Relaxed structures: NbMo2ReS8

Biaxial strain was applied to a sheet of NbMo2ReS8 in its plane. Positive strain is tensile. Only the atoms relaxed in the strained cells.

A sheet of NbMo2ReS8, relaxed in PBEsol (GPAW):
12
Lattice="3.1546 0 0 0 10.9201 0 0 0 16.1937" pbc="T T F"
S 1.577 0.974 6.501
S 1.577 6.357 6.539
S 0 9.072 6.524
S 0 3.624 6.56
Nb 0 0.011 8.096
Re 1.577 2.739 8.096
Mo 0 5.444 8.096
Mo 1.577 8.169 8.096
S 0 3.624 9.633
S 1.577 0.974 9.692
S 1.577 6.357 9.654
S 0 9.072 9.668

A sheet of NbMo2ReS8, +1% biaxial strain in its plane, relaxed in PBEsol (GPAW):
12
Lattice="3.1863 0 0 0 11.0294 0 0 0 16.1937" pbc="T T F"
S 1.593 0.986 6.513
S 0 9.163 6.535
S 0 3.659 6.571
S 1.593 6.42 6.55
Nb 0 0.012 8.096
Re 1.593 2.767 8.096
Mo 0 5.498 8.096
Mo 1.593 8.251 8.096
S 0 3.659 9.622
S 1.593 6.42 9.643
S 1.593 0.986 9.68
S 0 9.163 9.658

A sheet of NbMo2ReS8, +2% biaxial strain in its plane, relaxed in PBEsol (GPAW):
12
Lattice="3.2179 0 0 0 11.1386 0 0 0 16.1937" pbc="T T F"
S 1.609 0.998 6.523
S 0 9.254 6.546
S 0 3.694 6.582
S 1.609 6.483 6.561
Nb 0 0.013 8.096
Re 1.609 2.794 8.096
Mo 0 5.551 8.096
Mo 1.609 8.333 8.096
S 0 3.694 9.611
S 1.609 6.483 9.632
S 0 9.254 9.647
S 1.609 0.998 9.67

A sheet of NbMo2ReS8, +3% biaxial strain in its plane, relaxed in PBEsol (GPAW):
12
Lattice="3.2494 0 0 0 11.2478 0 0 0 16.1937" pbc="T T F"
S 1.625 1.011 6.534
S 0 3.728 6.592
S 1.625 6.545 6.571
S 0 9.345 6.556
Nb 0 0.014 8.096
Re 1.625 2.822 8.096
Mo 0 5.605 8.096
Mo 1.625 8.414 8.096
S 0 3.728 9.6
S 1.625 6.545 9.621
S 0 9.345 9.637
S 1.625 1.011 9.659
